Computed properties of SrPb2Sn3Se9 (C2)

SrPb2Sn3Se9 was built from BaHfSe3 (Amm2) by replacing Ba by Pb, then replacing Hf by Sn, then replacing 33.3% of the Pb by Sr in an ordered pattern.

Method
PBEsol: plane-wave DFT (VASP), gave the structure
MACE-MPA-0: machine-learned potential, relaxed for itself

Computing times, on virtual CPUs of a shared Intel Xeon server
Method | k-points | One run
PBEsol (VASP) | 5×5×5 | 3.6 min on 8 CPUs
r2SCAN (VASP) | 5×5×5 | 4.7 min on 8 CPUs
HSE06 (VASP) | 3×3×3 | 24 min on 16 CPUs
MACE-MPA-0 | n/a | under 1 s on 1 CPU
One run is the wall time to compute the 15-atom cell from scratch, at fixed geometry with those k-points, plus any analysis of its bands, orbitals and charges, which differs between methods.

Structure
The crystal is monoclinic (C2). Its primitive cell in extended XYZ format, in Å:
15
Lattice="5.515 5.5129 0 5.5115 -2.753 -5.0477 -5.5115 2.753 -5.0477" pbc="T T T"
Se 0 0 -5.447
Se 5.511 -0.232 -5.548
Se 0.004 5.744 -5.548
Se 2.803 1.352 -2.983
Se 2.716 4.123 -8.057
Se 2.753 6.844 -2.974
Se 2.762 -1.331 -2.974
Se 2.799 1.39 -8.057
Se 2.712 4.161 -2.983
Sr 0 0 -8.664
Pb -0.015 2.546 -3.43
Pb 5.53 2.967 -3.43
Sn 2.757 0.063 -5.551
Sn 2.757 2.756 -0.496
Sn 2.758 5.45 -5.551

Sr has 7 Se at 3.16 to 3.22 Å; Sn has 6 Se at 2.76 to 2.93 Å; Pb has 6 Se at 2.93 to 3.25 Å.

Properties
Property | Method and value
Formation energy (eV/atom) | PBEsol gives −0.474, MACE-MPA-0 gives −0.490
Volume per atom (Å³) | PBEsol gives 30.67, MACE-MPA-0 gives 33.41
Bulk modulus (GPa) | MACE-MPA-0 gives 19

It has no band gap in PBEsol.

Stability
At 0 K, MACE-MPA-0 finds no imaginary vibration at the zone centre.